Relaxed structures: MgZnSn2O6

One point defect at a time was put into MgZnSn2O6: Zn vacancy; Zn-on-Sn antisite (site 2 of 2). The perfect cell has 40 atoms. Its lattice was held, and the atoms relaxed.

A neutral Zn vacancy in MgZnSn2O6 (R3), 40-atom cell, spin-polarized, relaxed in PBEsol:
{"group": "R3", "cell": {"a": 10.579, "c": 14.093}, "sites": [["Mg", "3a", 0, 0, 0.3574], ["Mg", "9b", 0.0042, 0.501, 0.3566], ["O", "9b", 0.0021, 0.8524, 0.25], ["O", "9b", 0.0038, 0.3511, 0.252], ["O", "9b", 0.0156, 0.1819, 0.086], ["O", "9b", 0.0169, 0.8149, 0.5838], ["O", "9b", 0.018, 0.6844, 0.0833], ["O", "9b", 0.1598, 0.0014, 0.756], ["O", "9b", 0.1674, 0.4851, 0.0879], ["O", "9b", 0.1726, 0.6832, 0.5818], ["Sn", "3a", 0, 0, 0.1462], ["Sn", "3a", 0, 0, 0.8401], ["Sn", "9b", 0.0012, 0.4997, 0.8521], ["Sn", "9b", 0.0016, 0.5026, 0.1474], ["Zn", "9b", 0.0027, 0.5027, 0.6367]]}

A neutral Zn-on-Sn antisite (site 2 of 2) in MgZnSn2O6 (R3), 40-atom cell, spin-polarized, relaxed in PBEsol:
{"group": "R3", "cell": {"a": 10.579, "c": 14.093}, "sites": [["Mg", "3a", 0, 0, 0.3509], ["Mg", "9b", 0.1674, 0.3358, 0.6922], ["O", "9b", 0.0055, 0.3519, 0.2506], ["O", "9b", 0.0135, 0.8277, 0.5829], ["O", "9b", 0.0157, 0.6791, 0.085], ["O", "9b", 0.0214, 0.1817, 0.0839], ["O", "9b", 0.1523, 0.001, 0.7531], ["O", "9b", 0.153, 0.1477, 0.2494], ["O", "9b", 0.1662, 0.4823, 0.0858], ["O", "9b", 0.1708, 0.6868, 0.5833], ["Sn", "3a", 0, 0, 0.8509], ["Sn", "9b", 0.0016, 0.4991, 0.1479], ["Sn", "9b", 0.007, 0.5054, 0.8514], ["Zn", "3a", 0, 0, 0.1461], ["Zn", "3a", 0, 0, 0.6344], ["Zn", "9b", 0.0038, 0.5011, 0.6404]]}
